Crystal record: Mg4IrRh3 (R-3m)

The starting structure is a calculated one from the Alexandria database (agm005957484).

How was it computed?
r2SCAN: meta-GGA DFT (our DFT code), gave the structure
HSE06: hybrid DFT (our DFT code), at the r2SCAN geometry
PBEsol: plane-wave DFT (our DFT code), relaxed for itself
SevenNet-l3i5: machine-learned potential, relaxed for itself

Computing times, on virtual CPUs of a shared AMD EPYC server
Method | k-points | One run
r2SCAN (our DFT code) | 10×10×10 | 92 s on 1 CPU
r2SCAN (VASP) | 10×10×10 | not given
PBEsol (our DFT code) | 10×10×10 | 60 s on 1 CPU
OFR2 (VASP) | 10×10×10 | not given
r2SCAN+D3(BJ) (our DFT code) | 10×10×10 | 53 s on 2 CPUs
HSE06 (our DFT code) | 10×10×10 | 67 s on 16 CPUs
SevenNet-l3i5 | n/a | under 1 s on 1 CPU
One run is the wall time to compute the 8-atom cell from scratch, at fixed geometry with those k-points, plus any analysis of its bands, orbitals and charges, which differs between methods.

HSE06 tends to make a metal's bands too wide and its moments too large, so a GGA is often nearer to measurement. The density of states is a broadened average over interpolated bands, and can be 20% or more from the value at the Fermi level itself.

Where are the atoms?
data_Mg4IrRh3
_symmetry_space_group_name_H-M 'R-3m'
_symmetry_Int_Tables_number 166
_cell_length_a 4.371
_cell_length_b 4.371
_cell_length_c 21.411
_cell_angle_alpha 90
_cell_angle_beta 90
_cell_angle_gamma 120
loop_
_atom_site_label
_atom_site_fract_x
_atom_site_fract_y
_atom_site_fract_z
Mg1 0 0 0.1248
Mg2 0 0 0.3748
Rh1 0 0 0
Rh2 0 0 0.2497
Ir1 0 0 0.5

What does the calculation predict?
Formation energy (eV/atom): r2SCAN gives −0.422, PBEsol gives −0.327, SevenNet-l3i5 gives −0.433
Volume per atom (Å³): r2SCAN gives 14.76, PBEsol gives 14.65, SevenNet-l3i5 gives 15.28
Bulk modulus (GPa): PBEsol gives 135, SevenNet-l3i5 gives 133
Density of states at E_F (states/eV per atom): r2SCAN gives 0.59, HSE06 gives 0.38, PBEsol gives 0.77
Shear modulus (GPa): PBEsol gives 64, SevenNet-l3i5 gives 39
Debye temperature from elasticity (K): PBEsol gives 373, SevenNet-l3i5 gives 295
Highest phonon at Γ (cm⁻¹): PBEsol gives 327, SevenNet-l3i5 gives 307

It has no band gap in r2SCAN, and the states at the Fermi level are mainly Rh d and Ir d. It has none in HSE06 either.

What is known of its stability?
At 0 K, PBEsol finds no imaginary vibration at the zone centre.